Relaxed structures: CdS

In CdS, every Cd atom was replaced by Zn or Hg. Each began in the structure of CdS, and the atoms and the lattice relaxed within its symmetry.

HgS (F-43m), held on the lattice of CdS, relaxed in PBE (VASP):
{"group": "F-43m", "cell": {"a": 5.936}, "sites": [["Hg", "4a", 0, 0, 0], ["S", "4d", 0.25, 0.25, 0.75]]}

HgS (F-43m), held on the lattice of CdS, relaxed in r2SCAN+rVV10 (VASP):
{"group": "F-43m", "cell": {"a": 5.859}, "sites": [["Hg", "4a", 0, 0, 0], ["S", "4c", 0.25, 0.25, 0.25]]}
